Relaxed structures: NbRu2Co

In NbRu2Co, every Nb atom was replaced by Mo, Ta or W. Each began in the structure of NbRu2Co, and the atoms and the lattice relaxed within its symmetry.

NbRu2Co (Pmm2), relaxed in PBEsol (our DFT code):
{"group": "Pmm2", "cell": {"a": 3.77, "b": 3.796, "c": 7.505}, "sites": [["Co", "1c", 0.5, 0, 0.2439], ["Co", "1d", 0.5, 0.5, 0.0057], ["Nb", "1a", 0, 0, 0.0061], ["Nb", "1a", 0, 0, 0.495], ["Ru", "1b", 0, 0.5, 0.2445], ["Ru", "1b", 0, 0.5, 0.7567], ["Ru", "1c", 0.5, 0, 0.7567], ["Ru", "1d", 0.5, 0.5, 0.4914]]}

NbRu2Co (Pmm2), relaxed in SOGGA (VASP):
{"group": "Pmm2", "cell": {"a": 3.757, "b": 3.785, "c": 7.48}, "sites": [["Co", "1c", 0.5, 0, 0.2441], ["Co", "1d", 0.5, 0.5, 0.0057], ["Nb", "1a", 0, 0, 0.0061], ["Nb", "1a", 0, 0, 0.4949], ["Ru", "1b", 0, 0.5, 0.2445], ["Ru", "1b", 0, 0.5, 0.7567], ["Ru", "1c", 0.5, 0, 0.7566], ["Ru", "1d", 0.5, 0.5, 0.4914]]}

NbRu2Co (Pmm2), relaxed in r2SCAN+rVV10 (our DFT code):
{"group": "Pmm2", "cell": {"a": 3.779, "b": 3.804, "c": 7.52}, "sites": [["Co", "1c", 0.5, 0, 0.2432], ["Co", "1d", 0.5, 0.5, 0.0061], ["Nb", "1a", 0, 0, 0.0061], ["Nb", "1a", 0, 0, 0.4952], ["Ru", "1b", 0, 0.5, 0.2444], ["Ru", "1b", 0, 0.5, 0.7572], ["Ru", "1c", 0.5, 0, 0.7573], ["Ru", "1d", 0.5, 0.5, 0.4906]]}

NbRu2Co (Pmm2), relaxed in HSE06 (our DFT code):
{"group": "Pmm2", "cell": {"a": 3.777, "b": 3.795, "c": 7.472}, "sites": [["Co", "1c", 0.5, 0, 0.2412], ["Co", "1d", 0.5, 0.5, 0.0051], ["Nb", "1a", 0, 0, 0.0058], ["Nb", "1a", 0, 0, 0.4967], ["Ru", "1b", 0, 0.5, 0.2462], ["Ru", "1b", 0, 0.5, 0.7575], ["Ru", "1c", 0.5, 0, 0.7579], ["Ru", "1d", 0.5, 0.5, 0.4895]]}

MoRu2Co (Pmm2), relaxed in r2SCAN (our DFT code):
{"group": "Pmm2", "cell": {"a": 3.753, "b": 3.758, "c": 7.449}, "sites": [["Co", "1b", 0, 0.5, 0.7565], ["Co", "1d", 0.5, 0.5, 0.9954], ["Mo", "1a", 0, 0, 0.5063], ["Mo", "1a", 0, 0, 0.9946], ["Ru", "1b", 0, 0.5, 0.2412], ["Ru", "1c", 0.5, 0, 0.2425], ["Ru", "1c", 0.5, 0, 0.7563], ["Ru", "1d", 0.5, 0.5, 0.5074]]}

MoRu2Co (Pmm2), relaxed in SOGGA (VASP):
{"group": "Pmm2", "cell": {"a": 3.73, "b": 3.73, "c": 7.39}, "sites": [["Co", "1b", 0, 0.5, 0.7557], ["Co", "1d", 0.5, 0.5, 0.9957], ["Mo", "1a", 0, 0, 0.5061], ["Mo", "1a", 0, 0, 0.9942], ["Ru", "1b", 0, 0.5, 0.2422], ["Ru", "1c", 0.5, 0, 0.2429], ["Ru", "1c", 0.5, 0, 0.7561], ["Ru", "1d", 0.5, 0.5, 0.5069]]}

MoRu2Co (Pmm2), relaxed in r2SCAN+rVV10 (our DFT code):
{"group": "Pmm2", "cell": {"a": 3.744, "b": 3.748, "c": 7.43}, "sites": [["Co", "1b", 0, 0.5, 0.7566], ["Co", "1d", 0.5, 0.5, 0.9953], ["Mo", "1a", 0, 0, 0.5062], ["Mo", "1a", 0, 0, 0.9944], ["Ru", "1b", 0, 0.5, 0.2412], ["Ru", "1c", 0.5, 0, 0.2425], ["Ru", "1c", 0.5, 0, 0.7564], ["Ru", "1d", 0.5, 0.5, 0.5074]]}

MoRu2Co (Pmm2), relaxed in HSE06 (our DFT code):
{"group": "Pmm2", "cell": {"a": 3.717, "b": 3.741, "c": 7.422}, "sites": [["Co", "1b", 0, 0.5, 0.757], ["Co", "1d", 0.5, 0.5, 0.9957], ["Mo", "1a", 0, 0, 0.508], ["Mo", "1a", 0, 0, 0.9976], ["Ru", "1b", 0, 0.5, 0.2387], ["Ru", "1c", 0.5, 0, 0.2403], ["Ru", "1c", 0.5, 0, 0.7552], ["Ru", "1d", 0.5, 0.5, 0.5076]]}

TaRu2Co (Pmm2), relaxed in PBEsol (our DFT code):
{"group": "Pmm2", "cell": {"a": 3.77, "b": 3.8, "c": 7.515}, "sites": [["Co", "1c", 0.5, 0, 0.2439], ["Co", "1d", 0.5, 0.5, 0.0057], ["Ru", "1b", 0, 0.5, 0.2445], ["Ru", "1b", 0, 0.5, 0.7567], ["Ru", "1c", 0.5, 0, 0.7566], ["Ru", "1d", 0.5, 0.5, 0.4912], ["Ta", "1a", 0, 0, 0.0062], ["Ta", "1a", 0, 0, 0.4951]]}

TaRu2Co (Pmm2), relaxed in SOGGA (VASP):
{"group": "Pmm2", "cell": {"a": 3.759, "b": 3.792, "c": 7.495}, "sites": [["Co", "1c", 0.5, 0, 0.2441], ["Co", "1d", 0.5, 0.5, 0.0057], ["Ru", "1b", 0, 0.5, 0.2446], ["Ru", "1b", 0, 0.5, 0.7567], ["Ru", "1c", 0.5, 0, 0.7565], ["Ru", "1d", 0.5, 0.5, 0.4912], ["Ta", "1a", 0, 0, 0.0062], ["Ta", "1a", 0, 0, 0.495]]}

TaRu2Co (Pmm2), relaxed in r2SCAN+rVV10 (our DFT code):
{"group": "Pmm2", "cell": {"a": 3.777, "b": 3.805, "c": 7.52}, "sites": [["Co", "1c", 0.5, 0, 0.2431], ["Co", "1d", 0.5, 0.5, 0.0062], ["Ru", "1b", 0, 0.5, 0.2443], ["Ru", "1b", 0, 0.5, 0.7573], ["Ru", "1c", 0.5, 0, 0.7572], ["Ru", "1d", 0.5, 0.5, 0.4904], ["Ta", "1a", 0, 0, 0.0063], ["Ta", "1a", 0, 0, 0.4952]]}

TaRu2Co (Pmm2), relaxed in HSE06 (our DFT code):
{"group": "Pmm2", "cell": {"a": 3.781, "b": 3.803, "c": 7.483}, "sites": [["Co", "1c", 0.5, 0, 0.2411], ["Co", "1d", 0.5, 0.5, 0.0054], ["Ru", "1b", 0, 0.5, 0.246], ["Ru", "1b", 0, 0.5, 0.7576], ["Ru", "1c", 0.5, 0, 0.7576], ["Ru", "1d", 0.5, 0.5, 0.4892], ["Ta", "1a", 0, 0, 0.0061], ["Ta", "1a", 0, 0, 0.4969]]}

WRu2Co (Pmm2), relaxed in PBEsol (our DFT code):
{"group": "Pmm2", "cell": {"a": 3.746, "b": 3.751, "c": 7.434}, "sites": [["Co", "1c", 0.5, 0, 0.2439], ["Co", "1d", 0.5, 0.5, 0.0046], ["Ru", "1b", 0, 0.5, 0.2439], ["Ru", "1b", 0, 0.5, 0.7568], ["Ru", "1c", 0.5, 0, 0.7576], ["Ru", "1d", 0.5, 0.5, 0.4931], ["W", "1a", 0, 0, 0.0057], ["W", "1a", 0, 0, 0.4945]]}

WRu2Co (Pmm2), relaxed in SOGGA (VASP):
{"group": "Pmm2", "cell": {"a": 3.736, "b": 3.744, "c": 7.414}, "sites": [["Co", "1c", 0.5, 0, 0.244], ["Co", "1d", 0.5, 0.5, 0.0045], ["Ru", "1b", 0, 0.5, 0.244], ["Ru", "1b", 0, 0.5, 0.7568], ["Ru", "1c", 0.5, 0, 0.7574], ["Ru", "1d", 0.5, 0.5, 0.4931], ["W", "1a", 0, 0, 0.0057], ["W", "1a", 0, 0, 0.4944]]}

WRu2Co (Pmm2), relaxed in r2SCAN+rVV10 (our DFT code):
{"group": "Pmm2", "cell": {"a": 3.751, "b": 3.753, "c": 7.446}, "sites": [["Co", "1c", 0.5, 0, 0.2431], ["Co", "1d", 0.5, 0.5, 0.005], ["Ru", "1b", 0, 0.5, 0.2436], ["Ru", "1b", 0, 0.5, 0.7572], ["Ru", "1c", 0.5, 0, 0.7584], ["Ru", "1d", 0.5, 0.5, 0.4927], ["W", "1a", 0, 0, 0.0056], ["W", "1a", 0, 0, 0.4944]]}

WRu2Co (Pmm2), relaxed in HSE06 (our DFT code):
{"group": "Pmm2", "cell": {"a": 3.731, "b": 3.747, "c": 7.445}, "sites": [["Co", "1b", 0, 0.5, 0.7577], ["Co", "1d", 0.5, 0.5, 0.9956], ["Ru", "1b", 0, 0.5, 0.2398], ["Ru", "1c", 0.5, 0, 0.2415], ["Ru", "1c", 0.5, 0, 0.7558], ["Ru", "1d", 0.5, 0.5, 0.5076], ["W", "1a", 0, 0, 0.5058], ["W", "1a", 0, 0, 0.996]]}

WRu2Co (Pmm2), held on the lattice of NbRu2Co, relaxed in r2SCAN (our DFT code):
{"group": "Pmm2", "cell": {"a": 3.79, "b": 3.814, "c": 7.539}, "sites": [["Co", "1c", 0.5, 0, 0.2434], ["Co", "1d", 0.5, 0.5, 0.0046], ["Ru", "1b", 0, 0.5, 0.2438], ["Ru", "1b", 0, 0.5, 0.7574], ["Ru", "1c", 0.5, 0, 0.7584], ["Ru", "1d", 0.5, 0.5, 0.4928], ["W", "1a", 0, 0, 0.005], ["W", "1a", 0, 0, 0.4945]]}

WRu2Co (Pmm2), held on the lattice of NbRu2Co, relaxed in PBEsol (our DFT code):
{"group": "Pmm2", "cell": {"a": 3.77, "b": 3.796, "c": 7.505}, "sites": [["Co", "1c", 0.5, 0, 0.2442], ["Co", "1d", 0.5, 0.5, 0.0042], ["Ru", "1b", 0, 0.5, 0.244], ["Ru", "1b", 0, 0.5, 0.7569], ["Ru", "1c", 0.5, 0, 0.7574], ["Ru", "1d", 0.5, 0.5, 0.4933], ["W", "1a", 0, 0, 0.0053], ["W", "1a", 0, 0, 0.4946]]}

WRu2Co (Pmm2), held on the lattice of NbRu2Co, relaxed in SOGGA (VASP):
{"group": "Pmm2", "cell": {"a": 3.757, "b": 3.785, "c": 7.481}, "sites": [["Co", "1c", 0.5, 0, 0.2444], ["Co", "1d", 0.5, 0.5, 0.0042], ["Ru", "1b", 0, 0.5, 0.2441], ["Ru", "1b", 0, 0.5, 0.7568], ["Ru", "1c", 0.5, 0, 0.7572], ["Ru", "1d", 0.5, 0.5, 0.4933], ["W", "1a", 0, 0, 0.0055], ["W", "1a", 0, 0, 0.4945]]}

WRu2Co (Pmm2), held on the lattice of NbRu2Co, relaxed in r2SCAN+rVV10 (our DFT code):
{"group": "Pmm2", "cell": {"a": 3.779, "b": 3.805, "c": 7.519}, "sites": [["Co", "1c", 0.5, 0, 0.2434], ["Co", "1d", 0.5, 0.5, 0.0047], ["Ru", "1b", 0, 0.5, 0.2438], ["Ru", "1b", 0, 0.5, 0.7573], ["Ru", "1c", 0.5, 0, 0.7583], ["Ru", "1d", 0.5, 0.5, 0.4928], ["W", "1a", 0, 0, 0.0052], ["W", "1a", 0, 0, 0.4944]]}

WRu2Co (Pmm2), held on the lattice of NbRu2Co, relaxed in HSE06 (our DFT code):
{"group": "Pmm2", "cell": {"a": 3.777, "b": 3.795, "c": 7.473}, "sites": [["Co", "1c", 0.5, 0, 0.2426], ["Co", "1d", 0.5, 0.5, 0.004], ["Ru", "1b", 0, 0.5, 0.2447], ["Ru", "1b", 0, 0.5, 0.7589], ["Ru", "1c", 0.5, 0, 0.7605], ["Ru", "1d", 0.5, 0.5, 0.4924], ["W", "1a", 0, 0, 0.003], ["W", "1a", 0, 0, 0.4939]]}
